Relaxed structures: Cd6Se5Te

A uniaxial stress strained Cd6Se5Te along [0001]. Positive strain is tensile. The atoms and the rest of the lattice relaxed, so that the only stress is the imposed one.

Cd6Se5Te (R3), -2% uniaxial strain along [0001], relaxed in LDA (VASP):
{"group": "R3", "cell": {"a": 7.503, "c": 20.699}, "sites": [["Cd", "3a", 0, 0, 0.1611], ["Cd", "3a", 0, 0, 0.4953], ["Cd", "3a", 0, 0, 0.8356], ["Cd", "9b", 0.0046, 0.3514, 0.3342], ["Se", "3a", 0, 0, 0.6222], ["Se", "3a", 0, 0, 0.9614], ["Se", "9b", 0.0002, 0.329, 0.7932], ["Te", "3a", 0, 0, 0.2937]]}

Cd6Se5Te (R3), -1% uniaxial strain along [0001], relaxed in LDA (VASP):
{"group": "R3", "cell": {"a": 7.479, "c": 20.91}, "sites": [["Cd", "3a", 0, 0, 0.164], ["Cd", "3a", 0, 0, 0.5041], ["Cd", "3a", 0, 0, 0.8384], ["Cd", "9b", 0.018, 0.3379, 0.9986], ["Se", "3a", 0, 0, 0.0391], ["Se", "3a", 0, 0, 0.3781], ["Se", "9b", 0.0046, 0.3378, 0.874], ["Te", "3a", 0, 0, 0.7069]]}

Cd6Se5Te (R3), +1% uniaxial strain along [0001], relaxed in LDA (VASP):
{"group": "R3", "cell": {"a": 7.431, "c": 21.333}, "sites": [["Cd", "3a", 0, 0, 0.1624], ["Cd", "3a", 0, 0, 0.4973], ["Cd", "3a", 0, 0, 0.8369], ["Cd", "9b", 0.0045, 0.351, 0.3356], ["Se", "3a", 0, 0, 0.6214], ["Se", "3a", 0, 0, 0.9599], ["Se", "9b", 0.0047, 0.338, 0.4584], ["Te", "3a", 0, 0, 0.2918]]}

Cd6Se5Te (R3), +2% uniaxial strain along [0001], relaxed in LDA (VASP):
{"group": "R3", "cell": {"a": 7.407, "c": 21.544}, "sites": [["Cd", "3a", 0, 0, 0.1627], ["Cd", "3a", 0, 0, 0.4979], ["Cd", "3a", 0, 0, 0.8373], ["Cd", "9b", 0.0045, 0.3509, 0.3361], ["Se", "3a", 0, 0, 0.6212], ["Se", "3a", 0, 0, 0.9594], ["Se", "9b", 0.0048, 0.338, 0.4579], ["Te", "3a", 0, 0, 0.2912]]}

Cd6Se5Te (R3), +2% uniaxial strain along [0001], other dimensions held, relaxed in LDA (VASP):
{"group": "R3", "cell": {"a": 7.454, "c": 21.544}, "sites": [["Cd", "3a", 0, 0, 0.1632], ["Cd", "3a", 0, 0, 0.5021], ["Cd", "3a", 0, 0, 0.8373], ["Cd", "9b", 0.0172, 0.3373, 0.9975], ["Se", "3a", 0, 0, 0.0406], ["Se", "3a", 0, 0, 0.3783], ["Se", "9b", 0.0001, 0.329, 0.2085], ["Te", "3a", 0, 0, 0.7084]]}
